Computed properties of BaPdCdGa (R3m)

BaPdCdGa was derived from BaPdInGa (R3m) by replacing In by Cd.

Method
The geometry is from r2SCAN (500 eV cutoff) under symmetry constraints. Values from the hybrid HSE06, PBEsol and the machine-learned potential PET-MAD-S 1.6 follow a separate relaxation.

Computing times, on virtual CPUs of a shared AMD EPYC server
Method | k-points | One run
r2SCAN | 10×10×10 | 78 s on 1 CPU
PBEsol | 10×10×10 | 45 s on 1 CPU
r2SCAN+SOC | 10×10×10 | 74 s on 2 CPUs
HSE06 | 8×8×8 | 49 s on 6 CPUs
PET-MAD-S 1.6 | n/a | under 1 s on 1 CPU
One run is the wall time to compute the 4-atom cell from scratch, at fixed geometry with those k-points, plus any analysis of its bands, orbitals and charges, which differs between methods.

The Fermi velocity is from interpolated bands, which at times puts it 10 to 20% too low. HSE06 tends to make a metal's bands too wide and its moments too large, so a GGA is often nearer to measurement. The density of states is a broadened average over interpolated bands, and can be 20% or more from the value at the Fermi level itself.

Structure
Trigonal, R3m (No. 160, hexagonal axes), with a = 4.553 Å, c = 17.727 Å
Ga 3a (0, 0, 0.5328)
Pd 3a (0, 0, 0.1973)
Cd 3a (0, 0, 0.8068)
Ba 3a (0, 0, 0.0004)

Properties
Property | r2SCAN | HSE06 | PBEsol | PET-MAD-S 1.6
Formation energy (eV/atom) | −0.512 | −0.554 | −0.469 | −0.522
Volume per atom (Å³) | 26.52 | 26.91 | 25.54 | 26.40
Bulk modulus (GPa) | n/a | 45 | n/a | 49
Density of states at E_F (states/eV per atom) | 0.57 | 0.48 | 0.61 | n/a
Shear modulus (GPa) | n/a | 18 | n/a | 17
Debye temperature from elasticity (K) | n/a | 183 | n/a | 178
Highest phonon at Γ (cm⁻¹) | 166 | 160 | 173 | 163
Mean Fermi velocity (10⁵ m/s) | 5.1 | 6.1 | 4.8 | n/a

It has no band gap in r2SCAN. It has none in HSE06 either.

Stability
At 0 K, r2SCAN finds no imaginary vibration at the zone centre.